Relaxed structures: Ni6GaSn

Biaxial strain was applied to Ni6GaSn in the (0001) plane. Positive strain is tensile. The atoms and the rest of the lattice relaxed, so that the only stress is the imposed one.

Ni6GaSn (P-6m2), relaxed in LDA (VASP):
{"group": "P-6m2", "cell": {"a": 5.088, "c": 4.065}, "sites": [["Ga", "1a", 0, 0, 0], ["Ni", "3j", 0.5081, 0.0161, 0], ["Ni", "3k", 0.3366, 0.1683, 0.5], ["Sn", "1d", "1/3", "2/3", 0.5]]}

Ni6GaSn (P-6m2), +1.2% biaxial strain in the (0001) plane, relaxed in PBE (GPAW):
{"group": "P-6m2", "cell": {"a": 5.276, "c": 4.132}, "sites": [["Ga", "1a", 0, 0, 0], ["Ni", "3j", 0.5085, 0.017, 0], ["Ni", "3k", 0.3368, 0.1684, 0.5], ["Sn", "1d", "1/3", "2/3", 0.5]]}

Ni6GaSn (P-6m2), +1.2% biaxial strain in the (0001) plane, relaxed in LDA (VASP):
{"group": "P-6m2", "cell": {"a": 5.149, "c": 4.026}, "sites": [["Ga", "1a", 0, 0, 0], ["Ni", "3j", 0.5088, 0.0177, 0], ["Ni", "3k", 0.3363, 0.1682, 0.5], ["Sn", "1d", "1/3", "2/3", 0.5]]}

Ni6GaSn (P-6m2), +2.4% biaxial strain in the (0001) plane, relaxed in PBE (GPAW):
{"group": "P-6m2", "cell": {"a": 5.339, "c": 4.094}, "sites": [["Ga", "1a", 0, 0, 0], ["Ni", "3j", 0.5093, 0.0186, 0], ["Ni", "3k", 0.3365, 0.1682, 0.5], ["Sn", "1d", "1/3", "2/3", 0.5]]}

Ni6GaSn (P-6m2), +2.4% biaxial strain in the (0001) plane, relaxed in LDA (VASP):
{"group": "P-6m2", "cell": {"a": 5.21, "c": 3.988}, "sites": [["Ga", "1a", 0, 0, 0], ["Ni", "3j", 0.5097, 0.0194, 0], ["Ni", "3k", 0.336, 0.168, 0.5], ["Sn", "1d", "1/3", "2/3", 0.5]]}

Ni6GaSn (P-6m2), +3.6% biaxial strain in the (0001) plane, relaxed in PBE (GPAW):
{"group": "P-6m2", "cell": {"a": 5.402, "c": 4.057}, "sites": [["Ga", "1a", 0, 0, 0], ["Ni", "3j", 0.5101, 0.0203, 0], ["Ni", "3k", 0.3359, 0.168, 0.5], ["Sn", "1d", "1/3", "2/3", 0.5]]}

Ni6GaSn (P-6m2), +3.6% biaxial strain in the (0001) plane, relaxed in LDA (VASP):
{"group": "P-6m2", "cell": {"a": 5.271, "c": 3.95}, "sites": [["Ga", "1a", 0, 0, 0], ["Ni", "3j", 0.5106, 0.0212, 0], ["Ni", "3k", 0.3354, 0.1677, 0.5], ["Sn", "1d", "1/3", "2/3", 0.5]]}

Ni6GaSn (P-6m2), +3.6% biaxial strain in the (0001) plane, other dimensions held, relaxed in PBE (GPAW):
{"group": "P-6m2", "cell": {"a": 5.402, "c": 4.17}, "sites": [["Ga", "1a", 0, 0, 0], ["Ni", "3j", 0.5097, 0.0193, 0], ["Ni", "3k", 0.3371, 0.1686, 0.5], ["Sn", "1d", "1/3", "2/3", 0.5]]}

Ni6GaSn (P-6m2), +3.6% biaxial strain in the (0001) plane, other dimensions held, relaxed in LDA (VASP):
{"group": "P-6m2", "cell": {"a": 5.271, "c": 4.065}, "sites": [["Ga", "1a", 0, 0, 0], ["Ni", "3j", 0.51, 0.0201, 0], ["Ni", "3k", 0.3367, 0.1684, 0.5], ["Sn", "1d", "1/3", "2/3", 0.5]]}
